Relaxed structures: Ca

Superlattices of Ca and La were built with (001) interfaces. Each has n planes of Ca and then n of La, and n was varied. Each stands free: its atoms and lattice relaxed, so the two kinds of layer share one in-plane lattice. The two pure crystals are given unstrained, in the same structure.

Ca (Fm-3m), relaxed in PBE+D3 (Quantum ESPRESSO):
{"group": "Fm-3m", "cell": {"a": 5.49}, "sites": [["Ca", "4a", 0, 0, 0]]}

Ca (Fm-3m), relaxed in SCAN (GPAW):
{"group": "Fm-3m", "cell": {"a": 5.539}, "sites": [["Ca", "4a", 0, 0, 0]]}

Ca (Fm-3m), relaxed in RPBE (SIESTA):
{"group": "Fm-3m", "cell": {"a": 5.532}, "sites": [["Ca", "4a", 0, 0, 0]]}

CaLa (P4/mmm), 1 + 1 superlattice, unstable to distortion according to a learned potential, relaxed in PBEsol (VASP):
{"group": "P4/mmm", "cell": {"a": 3.607, "c": 5.682}, "sites": [["Ca", "1d", 0.5, 0.5, 0.5], ["La", "1a", 0, 0, 0]]}

CaLa (P4/mmm), 1 + 1 superlattice, unstable to distortion according to a learned potential, relaxed in PBE+D3 (Quantum ESPRESSO):
{"group": "P4/mmm", "cell": {"a": 3.641, "c": 5.684}, "sites": [["Ca", "1d", 0.5, 0.5, 0.5], ["La", "1a", 0, 0, 0]]}

CaLa (P4/mmm), 1 + 1 superlattice, unstable to distortion according to a learned potential, relaxed in SCAN (GPAW):
{"group": "P4/mmm", "cell": {"a": 3.688, "c": 5.848}, "sites": [["Ca", "1d", 0.5, 0.5, 0.5], ["La", "1a", 0, 0, 0]]}

CaLa (P4/mmm), 1 + 1 superlattice, unstable to distortion according to a learned potential, relaxed in RPBE (SIESTA):
{"group": "P4/mmm", "cell": {"a": 3.749, "c": 5.837}, "sites": [["Ca", "1d", 0.5, 0.5, 0.5], ["La", "1a", 0, 0, 0]]}

CaLa (P4/nmm), 2 + 2 superlattice, relaxed in PBEsol (VASP):
{"group": "P4/nmm", "origin": 2, "cell": {"a": 3.717, "c": 10.825}, "sites": [["Ca", "2c", 0.25, 0.25, 0.6329], ["La", "2c", 0.25, 0.25, 0.11]]}

CaLa (P4/nmm), 2 + 2 superlattice, relaxed in PBE+D3 (Quantum ESPRESSO):
{"group": "P4/nmm", "origin": 2, "cell": {"a": 3.749, "c": 10.823}, "sites": [["Ca", "2c", 0.25, 0.25, 0.6311], ["La", "2c", 0.25, 0.25, 0.112]]}

CaLa (P4/mmm), 3 + 3 superlattice, relaxed in PBEsol (VASP):
{"group": "P4/mmm", "cell": {"a": 3.701, "c": 16.243}, "sites": [["Ca", "1b", 0, 0, 0.5], ["Ca", "2h", 0.5, 0.5, 0.3235], ["La", "1c", 0.5, 0.5, 0], ["La", "2g", 0, 0, 0.1488]]}

CaLa (P4/mmm), 3 + 3 superlattice, relaxed in PBE+D3 (Quantum ESPRESSO):
{"group": "P4/mmm", "cell": {"a": 3.725, "c": 16.35}, "sites": [["Ca", "1b", 0, 0, 0.5], ["Ca", "2h", 0.5, 0.5, 0.325], ["La", "1c", 0.5, 0.5, 0], ["La", "2g", 0, 0, 0.1515]]}

La (Fm-3m), relaxed in PBEsol (VASP):
{"group": "Fm-3m", "cell": {"a": 5.148}, "sites": [["La", "4a", 0, 0, 0]]}

La (Fm-3m), relaxed in PBE+D3 (Quantum ESPRESSO):
{"group": "Fm-3m", "cell": {"a": 5.178}, "sites": [["La", "4a", 0, 0, 0]]}

La (Fm-3m), relaxed in RPBE (SIESTA):
{"group": "Fm-3m", "cell": {"a": 5.382}, "sites": [["La", "4a", 0, 0, 0]]}
